Relaxed structures: CaCoNiP2

Films of CaCoNiP2 with (100) faces were cut to different thicknesses. Each has the bulk's composition, and bare surfaces. The in-plane lattice was held at the bulk's, and all atoms relaxed.

The (100) surface of CaCoNiP2 (I-4m2), 3.8 Å film, spin-polarized, relaxed in PBEsol (Quantum ESPRESSO):
10
Lattice="3.8248 0 0 0 9.3282 0 0 0 14.9152" pbc="T T F"
P 1.912 8.178 6.301
P 1.912 1.288 6.547
Ca 1.912 4.499 6.459
Ni 0 7.225 6.534
Co 0 2.13 6.947
Co 1.912 6.794 7.968
Ni 1.912 2.561 8.381
P 0 5.952 8.368
Ca 0 9.163 8.456
P 0 3.514 8.614

The (100) surface of CaCoNiP2 (I-4m2), 5.7 Å film, spin-polarized, relaxed in PBEsol (Quantum ESPRESSO):
15
Lattice="3.8248 0 0 0 9.3282 0 0 0 16.8304" pbc="T T F"
P 1.912 1.241 6.365
Ca 1.912 4.599 6.398
P 1.912 8.138 6.413
Co 0 2.174 6.724
Ni 0 7.167 6.726
Ca 0 0.023 8.415
Ni 1.912 2.349 8.415
P 0 3.479 8.415
P 0 5.837 8.415
Co 1.912 6.971 8.415
Co 0 2.174 10.107
Ni 0 7.167 10.105
Ca 1.912 4.599 10.432
P 1.912 8.138 10.417
P 1.912 1.241 10.466

The (100) surface of CaCoNiP2 (I-4m2), 7.7 Å film, spin-polarized, relaxed in PBEsol (Quantum ESPRESSO):
20
Lattice="3.8248 0 0 0 9.3282 0 0 0 18.7456" pbc="T T F"
P 1.912 1.24 6.415
Ca 1.912 4.558 6.406
P 1.912 8.172 6.413
Ni 0 7.192 6.684
Co 0 2.168 6.762
Ca 0 0.021 8.424
P 0 3.476 8.443
P 0 5.834 8.35
Co 1.912 6.985 8.368
Ni 1.912 2.331 8.466
Ca 1.912 4.685 10.321
Ni 0 6.996 10.28
P 1.912 8.14 10.303
P 1.912 1.17 10.395
Co 0 2.321 10.377
Co 1.912 6.832 11.984
Ni 1.912 2.528 12.062
P 0 3.508 12.332
P 0 5.904 12.33
Ca 0 9.222 12.34
